Relaxed structures: Ba2Ag3Ga

In Ba2Ag3Ga, every Ag atom was replaced by Ni, Zn, Pt or Hg. Each began in the structure of Ba2Ag3Ga, and the atoms and the lattice relaxed within its symmetry.

Ba2Ag3Ga (Pmm2), relaxed in PBEsol (our DFT code):
{"group": "Pmm2", "cell": {"a": 4.326, "b": 4.759, "c": 8.121}, "sites": [["Ag", "1c", 0.5, 0, 0.3253], ["Ag", "1c", 0.5, 0, 0.6699], ["Ag", "1d", 0.5, 0.5, 0.1402], ["Ba", "1a", 0, 0, 0.9935], ["Ba", "1b", 0, 0.5, 0.4847], ["Ga", "1d", 0.5, 0.5, 0.8121]]}

Ba2Ag3Ga (Pmm2), relaxed in HISS (our DFT code):
{"group": "Pmm2", "cell": {"a": 4.394, "b": 4.947, "c": 8.345}, "sites": [["Ag", "1c", 0.5, 0, 0.3247], ["Ag", "1c", 0.5, 0, 0.6747], ["Ag", "1d", 0.5, 0.5, 0.1372], ["Ba", "1a", 0, 0, 0.988], ["Ba", "1b", 0, 0.5, 0.4925], ["Ga", "1d", 0.5, 0.5, 0.8085]]}

Ba2Ag3Ga (Pmm2), relaxed in AM05 (SIESTA):
{"group": "Pmm2", "cell": {"a": 4.341, "b": 4.754, "c": 8.111}, "sites": [["Ag", "1c", 0.5, 0, 0.3244], ["Ag", "1c", 0.5, 0, 0.6669], ["Ag", "1d", 0.5, 0.5, 0.1434], ["Ba", "1a", 0, 0, 0.9921], ["Ba", "1b", 0, 0.5, 0.4856], ["Ga", "1d", 0.5, 0.5, 0.8133]]}

Ba2Ni3Ga (Pmm2), relaxed in BEEF-vdW (VASP):
{"group": "Pmm2", "cell": {"a": 4.207, "b": 4.726, "c": 7.36}, "sites": [["Ba", "1a", 0, 0, 0.9954], ["Ba", "1c", 0.5, 0, 0.5251], ["Ga", "1d", 0.5, 0.5, 0.177], ["Ni", "1b", 0, 0.5, 0.3539], ["Ni", "1b", 0, 0.5, 0.6803], ["Ni", "1d", 0.5, 0.5, 0.8427]]}

Ba2Ni3Ga (Pmm2), relaxed in r2SCAN (our DFT code):
{"group": "Pmm2", "cell": {"a": 4.098, "b": 4.773, "c": 7.168}, "sites": [["Ba", "1a", 0, 0, 0.9953], ["Ba", "1c", 0.5, 0, 0.5239], ["Ga", "1d", 0.5, 0.5, 0.1767], ["Ni", "1b", 0, 0.5, 0.3576], ["Ni", "1b", 0, 0.5, 0.6816], ["Ni", "1d", 0.5, 0.5, 0.8391]]}

Ba2Ni3Ga (Pmm2), relaxed in HSE06 (our DFT code):
{"group": "Pmm2", "cell": {"a": 4.164, "b": 4.66, "c": 7.25}, "sites": [["Ba", "1a", 0, 0, 0.9929], ["Ba", "1c", 0.5, 0, 0.5247], ["Ga", "1d", 0.5, 0.5, 0.1767], ["Ni", "1b", 0, 0.5, 0.3572], ["Ni", "1b", 0, 0.5, 0.6844], ["Ni", "1d", 0.5, 0.5, 0.8384]]}

Ba2Ni3Ga (Pmm2), relaxed in HISS (our DFT code):
{"group": "Pmm2", "cell": {"a": 4.173, "b": 4.64, "c": 7.234}, "sites": [["Ba", "1a", 0, 0, 0.993], ["Ba", "1c", 0.5, 0, 0.5252], ["Ga", "1d", 0.5, 0.5, 0.1773], ["Ni", "1b", 0, 0.5, 0.3553], ["Ni", "1b", 0, 0.5, 0.685], ["Ni", "1d", 0.5, 0.5, 0.8385]]}

Ba2Zn3Ga (Pmm2), relaxed in PBEsol (our DFT code):
{"group": "Pmm2", "cell": {"a": 4.514, "b": 4.542, "c": 7.924}, "sites": [["Ba", "1a", 0, 0, 0.9871], ["Ba", "1b", 0, 0.5, 0.4887], ["Ga", "1d", 0.5, 0.5, 0.8175], ["Zn", "1c", 0.5, 0, 0.3245], ["Zn", "1c", 0.5, 0, 0.6592], ["Zn", "1d", 0.5, 0.5, 0.1487]]}

Ba2Zn3Ga (Pmm2), relaxed in BEEF-vdW (VASP):
{"group": "Pmm2", "cell": {"a": 4.551, "b": 4.745, "c": 8.265}, "sites": [["Ba", "1a", 0, 0, 0.9861], ["Ba", "1b", 0, 0.5, 0.4901], ["Ga", "1d", 0.5, 0.5, 0.8177], ["Zn", "1c", 0.5, 0, 0.3239], ["Zn", "1c", 0.5, 0, 0.6601], ["Zn", "1d", 0.5, 0.5, 0.1478]]}

Ba2Zn3Ga (Pmm2), relaxed in r2SCAN (our DFT code) (doubtful: it relaxed to a cell whose proportions differ from the given one's by over 8%):
{"group": "Pmm2", "cell": {"a": 4.46, "b": 4.943, "c": 7.795}, "sites": [["Ba", "1a", 0, 0, 0.0159], ["Ba", "1c", 0.5, 0, 0.5077], ["Ga", "1d", 0.5, 0.5, 0.1821], ["Zn", "1b", 0, 0.5, 0.3382], ["Zn", "1b", 0, 0.5, 0.6749], ["Zn", "1d", 0.5, 0.5, 0.8555]]}

Ba2Zn3Ga (Pmm2), relaxed in HSE06 (our DFT code):
{"group": "Pmm2", "cell": {"a": 4.572, "b": 4.69, "c": 8.188}, "sites": [["Ba", "1a", 0, 0, 0.9845], ["Ba", "1b", 0, 0.5, 0.4909], ["Ga", "1d", 0.5, 0.5, 0.8171], ["Zn", "1c", 0.5, 0, 0.3259], ["Zn", "1c", 0.5, 0, 0.6622], ["Zn", "1d", 0.5, 0.5, 0.145]]}

Ba2Zn3Ga (Pmm2), relaxed in HISS (our DFT code):
{"group": "Pmm2", "cell": {"a": 4.563, "b": 4.671, "c": 8.184}, "sites": [["Ba", "1a", 0, 0, 0.9845], ["Ba", "1b", 0, 0.5, 0.4909], ["Ga", "1d", 0.5, 0.5, 0.8168], ["Zn", "1c", 0.5, 0, 0.3264], ["Zn", "1c", 0.5, 0, 0.6629], ["Zn", "1d", 0.5, 0.5, 0.1441]]}

Ba2Pt3Ga (Pmm2), relaxed in BEEF-vdW (VASP):
{"group": "Pmm2", "cell": {"a": 4.43, "b": 4.563, "c": 8.074}, "sites": [["Ba", "1a", 0, 0, 0.9907], ["Ba", "1c", 0.5, 0, 0.532], ["Ga", "1d", 0.5, 0.5, 0.1808], ["Pt", "1b", 0, 0.5, 0.3321], ["Pt", "1b", 0, 0.5, 0.6654], ["Pt", "1d", 0.5, 0.5, 0.8732]]}

Ba2Pt3Ga (Pmm2), relaxed in HISS (our DFT code):
{"group": "Pmm2", "cell": {"a": 4.269, "b": 4.558, "c": 8.064}, "sites": [["Ba", "1a", 0, 0, 0.9863], ["Ba", "1c", 0.5, 0, 0.5307], ["Ga", "1d", 0.5, 0.5, 0.178], ["Pt", "1b", 0, 0.5, 0.3382], ["Pt", "1b", 0, 0.5, 0.6649], ["Pt", "1d", 0.5, 0.5, 0.8763]]}

Ba2Hg3Ga (Pmm2), unstable to distortion according to a learned potential, relaxed in BEEF-vdW (VASP):
{"group": "Pmm2", "cell": {"a": 4.2, "b": 5.154, "c": 9.235}, "sites": [["Ba", "1a", 0, 0, 0.9837], ["Ba", "1b", 0, 0.5, 0.492], ["Ga", "1d", 0.5, 0.5, 0.8189], ["Hg", "1c", 0.5, 0, 0.3242], ["Hg", "1c", 0.5, 0, 0.6659], ["Hg", "1d", 0.5, 0.5, 0.1412]]}

Ba2Hg3Ga (Pmm2), unstable to distortion according to a learned potential, relaxed in r2SCAN (our DFT code):
{"group": "Pmm2", "cell": {"a": 4.231, "b": 4.984, "c": 8.872}, "sites": [["Ba", "1a", 0, 0, 0.9853], ["Ba", "1b", 0, 0.5, 0.4903], ["Ga", "1d", 0.5, 0.5, 0.8184], ["Hg", "1c", 0.5, 0, 0.3245], ["Hg", "1c", 0.5, 0, 0.666], ["Hg", "1d", 0.5, 0.5, 0.1412]]}

Ba2Hg3Ga (Pmm2), unstable to distortion according to a learned potential, relaxed in HSE06 (our DFT code):
{"group": "Pmm2", "cell": {"a": 4.219, "b": 5.029, "c": 8.909}, "sites": [["Ba", "1a", 0, 0, 0.9844], ["Ba", "1b", 0, 0.5, 0.4909], ["Ga", "1d", 0.5, 0.5, 0.8201], ["Hg", "1c", 0.5, 0, 0.3234], ["Hg", "1c", 0.5, 0, 0.6641], ["Hg", "1d", 0.5, 0.5, 0.1428]]}

Ba2Hg3Ga (Pmm2), unstable to distortion according to a learned potential, relaxed in HISS (our DFT code):
{"group": "Pmm2", "cell": {"a": 4.23, "b": 5.005, "c": 8.864}, "sites": [["Ba", "1a", 0, 0, 0.9848], ["Ba", "1b", 0, 0.5, 0.4905], ["Ga", "1d", 0.5, 0.5, 0.8199], ["Hg", "1c", 0.5, 0, 0.3237], ["Hg", "1c", 0.5, 0, 0.6643], ["Hg", "1d", 0.5, 0.5, 0.1424]]}

Ba2Hg3Ga (Pmm2), unstable to distortion according to a learned potential, relaxed in AM05 (SIESTA):
{"group": "Pmm2", "cell": {"a": 3.962, "b": 4.853, "c": 8.534}, "sites": [["Ba", "1a", 0, 0, 0.991], ["Ba", "1b", 0, 0.5, 0.484], ["Ga", "1d", 0.5, 0.5, 0.8182], ["Hg", "1c", 0.5, 0, 0.3243], ["Hg", "1c", 0.5, 0, 0.6626], ["Hg", "1d", 0.5, 0.5, 0.1455]]}

Ba2Hg3Ga (Pmm2), held on the lattice of Ba2Ag3Ga, relaxed in PBEsol (our DFT code):
{"group": "Pmm2", "cell": {"a": 4.326, "b": 4.759, "c": 8.121}, "sites": [["Ba", "1a", 0, 0, 0.9878], ["Ba", "1b", 0, 0.5, 0.4892], ["Ga", "1d", 0.5, 0.5, 0.8153], ["Hg", "1c", 0.5, 0, 0.3249], ["Hg", "1c", 0.5, 0, 0.6696], ["Hg", "1d", 0.5, 0.5, 0.1389]]}

Ba2Hg3Ga (Pmm2), held on the lattice of Ba2Ag3Ga, relaxed in BEEF-vdW (VASP):
{"group": "Pmm2", "cell": {"a": 4.405, "b": 4.961, "c": 8.476}, "sites": [["Ba", "1a", 0, 0, 0.9858], ["Ba", "1b", 0, 0.5, 0.4913], ["Ga", "1d", 0.5, 0.5, 0.8166], ["Hg", "1c", 0.5, 0, 0.3245], ["Hg", "1c", 0.5, 0, 0.6691], ["Hg", "1d", 0.5, 0.5, 0.1385]]}

Ba2Hg3Ga (Pmm2), held on the lattice of Ba2Ag3Ga, relaxed in r2SCAN (our DFT code):
{"group": "Pmm2", "cell": {"a": 4.428, "b": 4.83, "c": 8.223}, "sites": [["Ba", "1a", 0, 0, 0.9869], ["Ba", "1b", 0, 0.5, 0.4901], ["Ga", "1d", 0.5, 0.5, 0.8155], ["Hg", "1c", 0.5, 0, 0.3249], ["Hg", "1c", 0.5, 0, 0.6703], ["Hg", "1d", 0.5, 0.5, 0.138]]}

Ba2Hg3Ga (Pmm2), held on the lattice of Ba2Ag3Ga, relaxed in HSE06 (our DFT code):
{"group": "Pmm2", "cell": {"a": 4.399, "b": 4.89, "c": 8.415}, "sites": [["Ba", "1a", 0, 0, 0.9854], ["Ba", "1b", 0, 0.5, 0.4912], ["Ga", "1d", 0.5, 0.5, 0.8173], ["Hg", "1c", 0.5, 0, 0.3242], ["Hg", "1c", 0.5, 0, 0.6678], ["Hg", "1d", 0.5, 0.5, 0.1397]]}

Ba2Hg3Ga (Pmm2), held on the lattice of Ba2Ag3Ga, relaxed in HISS (our DFT code):
{"group": "Pmm2", "cell": {"a": 4.389, "b": 4.949, "c": 8.338}, "sites": [["Ba", "1a", 0, 0, 0.9861], ["Ba", "1b", 0, 0.5, 0.4903], ["Ga", "1d", 0.5, 0.5, 0.8183], ["Hg", "1c", 0.5, 0, 0.3231], ["Hg", "1c", 0.5, 0, 0.6672], ["Hg", "1d", 0.5, 0.5, 0.1407]]}
